Nb3W4Mo (P4mm)

The starting structure is that of W (Im-3m), with 3/8 of the W replaced by Nb and 1/8 of the W replaced by Mo in one ordered arrangement.

The geometry is from r2SCAN (our DFT code, 500 eV cutoff) under symmetry constraints. Single-point runs followed with the hybrid HSE06 (our DFT code). Values from PBEsol (our DFT code) follow a separate relaxation.

Computing times, on virtual CPUs of a shared AMD EPYC server
Method | k-points | One run
r2SCAN (our DFT code) | 12×12×3 | 69 s on 1 CPU
r2SCAN (VASP) | 12×12×3 | not given
PBEsol (our DFT code) | 12×12×3 | 46 s on 1 CPU
r2SCAN+D3(BJ)-ATM+SOC (our DFT code) | 12×12×3 | 83 s on 2 CPUs
HSE06 (our DFT code) | 11×11×3 | 49 s on 8 CPUs
HSEsol (our DFT code) | 11×11×3 | 43 s on 8 CPUs
One run is the wall time to compute the 8-atom cell from scratch, at fixed geometry with those k-points, plus any analysis of its bands, orbitals and charges, which differs between methods.

HSE06 tends to make a metal's bands too wide and its moments too large, so a GGA is often nearer to measurement. The density of states is a broadened average over interpolated bands, and can be 20% or more from the value at the Fermi level itself.

data_Nb3W4Mo
_symmetry_space_group_name_H-M 'P4mm'
_symmetry_Int_Tables_number 99
_cell_length_a 3.199
_cell_length_b 3.199
_cell_length_c 12.951
_cell_angle_alpha 90
_cell_angle_beta 90
_cell_angle_gamma 90
loop_
_atom_site_label
_atom_site_fract_x
_atom_site_fract_y
_atom_site_fract_z
Nb1 0 0 0.9934
Nb2 0 0 0.2564
Nb3 0.5 0.5 0.1248
Mo1 0 0 0.7463
W1 0.5 0.5 0.8667
W2 0.5 0.5 0.6256
W3 0 0 0.5038
W4 0.5 0.5 0.3831

At 0 K, PBEsol finds no imaginary vibration at the zone centre.

Formation energy (eV/atom): r2SCAN gives −0.031, PBEsol gives −0.037
Volume per atom (Å³): r2SCAN gives 16.57, PBEsol gives 16.25
Bulk modulus (GPa): PBEsol gives 258
Density of states at E_F (states/eV per atom): r2SCAN gives 0.53, HSE06 gives 0.45, PBEsol gives 0.56
Shear modulus (GPa): PBEsol gives 100
Debye temperature from elasticity (K): PBEsol gives 350

It has no band gap in r2SCAN, and the states at the Fermi level are mainly Nb d and W d. It has none in HSE06 or HSEsol either.